Relaxed structures: Sr2CaMgCu4P4

In Sr2CaMgCu4P4, every P atom was replaced by As or Sb. Each began in the structure of Sr2CaMgCu4P4, and the atoms and the lattice relaxed within its symmetry.

Sr2CaMgCu4P4 (C2/m), relaxed in PBEsol (Quantum ESPRESSO):
{"group": "C2/m", "cell": {"a": 17.15, "b": 4.004, "c": 6.924, "beta": 113.57}, "sites": [["Ca", "2d", 0, 0.5, 0.5], ["Cu", "4i", 0.1089, 0.5, 0.9476], ["Cu", "4i", 0.1126, 0, 0.4419], ["Mg", "2a", 0, 0, 0], ["P", "4i", 0.1154, 0, 0.7851], ["P", "4i", 0.1178, 0.5, 0.2838], ["Sr", "4i", 0.2497, 0.5, 0.7527]]}

Sr2CaMgCu4As4 (C2/m), relaxed in PBEsol (Quantum ESPRESSO):
{"group": "C2/m", "cell": {"a": 17.282, "b": 4.163, "c": 7.204, "beta": 114.37}, "sites": [["As", "4i", 0.1161, 0, 0.7856], ["As", "4i", 0.1183, 0.5, 0.2844], ["Ca", "2d", 0, 0.5, 0.5], ["Cu", "4i", 0.1053, 0.5, 0.9439], ["Cu", "4i", 0.1105, 0, 0.4403], ["Mg", "2a", 0, 0, 0], ["Sr", "4i", 0.2499, 0, 0.2464]]}

Sr2CaMgCu4Sb4 (C2/m), relaxed in PBEsol (Quantum ESPRESSO):
{"group": "C2/m", "cell": {"a": 17.696, "b": 4.415, "c": 7.707, "beta": 115.32}, "sites": [["Ca", "2a", 0, 0, 0], ["Cu", "4i", 0.0892, 0, 0.4305], ["Cu", "4i", 0.107, 0.5, 0.9419], ["Mg", "2d", 0, 0.5, 0.5], ["Sb", "4i", 0.1165, 0.5, 0.2889], ["Sb", "4i", 0.1166, 0, 0.7834], ["Sr", "4i", 0.2494, 0.5, 0.7455]]}

Sr2CaMgCu4As4 (C2/m), held on the lattice of Sr2CaMgCu4P4, relaxed in r2SCAN (our DFT code):
{"group": "C2/m", "cell": {"a": 17.356, "b": 4.038, "c": 6.984, "beta": 113.51}, "sites": [["As", "4i", 0.1164, 0.5, 0.2861], ["As", "4i", 0.1179, 0, 0.7837], ["Ca", "2a", 0, 0, 0], ["Cu", "4i", 0.1068, 0, 0.4445], ["Cu", "4i", 0.1115, 0.5, 0.9423], ["Mg", "2d", 0, 0.5, 0.5], ["Sr", "4i", 0.2498, 0, 0.2526]]}

Sr2CaMgCu4As4 (C2/m), held on the lattice of Sr2CaMgCu4P4, relaxed in PBEsol (Quantum ESPRESSO):
{"group": "C2/m", "cell": {"a": 17.151, "b": 4.004, "c": 6.924, "beta": 113.56}, "sites": [["As", "4i", 0.1163, 0, 0.7856], ["As", "4i", 0.1194, 0.5, 0.286], ["Ca", "2d", 0, 0.5, 0.5], ["Cu", "4i", 0.1058, 0.5, 0.9438], ["Cu", "4i", 0.1117, 0, 0.4427], ["Mg", "2a", 0, 0, 0], ["Sr", "4i", 0.2499, 0.5, 0.7538]]}
